Tetragonal BaLu3 from first principles

BaLu3 was derived from BaLa3 (P4/mmm) by replacing La by Lu.

How was it computed?
Our DFT code relaxed the cell in r2SCAN, with our DFT code's soft PAW datasets, plane waves to 500 eV, Gaussian smearing of 0.1 eV. A copy was also relaxed with PBEsol (our DFT code).

Computing times, on virtual CPUs of a shared AMD EPYC server
Method | k-points | One run
r2SCAN (our DFT code) | 11×11×4 | 57 s on 1 CPU
r2SCAN (VASP) | 11×11×4 | not given
PBEsol (our DFT code) | 11×11×4 | 35 s on 1 CPU
LAK (VASP) | 11×11×4 | not given
HSE06 (our DFT code) | 9×9×3 | 43 s on 4 CPUs
One run is the wall time to compute the 4-atom cell from scratch, at fixed geometry with those k-points, plus any analysis of its bands, orbitals and charges, which differs between methods.

The plasma energy is the unscreened one, from the bands' slopes on the Fermi surface, which was sampled on a fine grid of its own, and not on the k-mesh. It is not the plasmon's energy, which is shifted by transitions between bands. Among metals that have been measured, Drude fits to optical data mostly come within 10% of such values for simple and noble metals. They are up to about 40% lower for transition metals and their compounds, and lower still for strongly correlated ones. The mean over directions is a root mean square, and can be far from the value in any one direction: here the values in the basal plane and along c differ by a factor of up to 1.8. The product ρλ of resistivity and mean free path follows from the Fermi surface alone, which was sampled on a fine grid of its own, and not on the k-mesh. It assumes one mean free path λ for all electrons, and gives neither ρ nor λ by itself. The smaller it is, the less resistivity a thin film's or wire's surfaces add. As a guide to real films it is rough: among metals that have been measured, fits to resistivity against thickness match it for some, and are larger for most, at times tenfold. The mean over directions is a harmonic one, and can be far from the value in any one direction: here the values in the basal plane and along c differ by a factor of up to 2.8.

Where are the atoms?
The crystal is tetragonal (P4/mmm). Its primitive cell in POSCAR format:
BaLu3
1.0
3.5674 0 0
0 3.5674 0
0 0 10.9257
Ba Lu
1 3
Direct
0 0 0
0 0 0.5
0.5 0.5 0.2896
0.5 0.5 0.7104

What is known of its stability?
At 0 K, PBEsol finds no imaginary vibration at the zone centre, though BEEF-vdW in the program VASP finds a vibration that is very soft or unstable. In r2SCAN it is unstable against its elements.

What does the calculation predict?
Property | Method and value
Formation energy (eV/atom) | r2SCAN gives 0.229, PBEsol gives 0.192
Volume per atom (Å³) | r2SCAN gives 34.76, PBEsol gives 32.11
Drude plasma energy (mean over directions), in eV | r2SCAN gives 3.09, PBEsol gives 3.62
Resistivity times mean free path, ρλ (mean over directions), in 10⁻¹⁶ Ω m² | r2SCAN gives 16.3, PBEsol gives 12.5

It has no band gap in r2SCAN, and the states at the Fermi level are mainly Lu d. It has none in HSE06 either.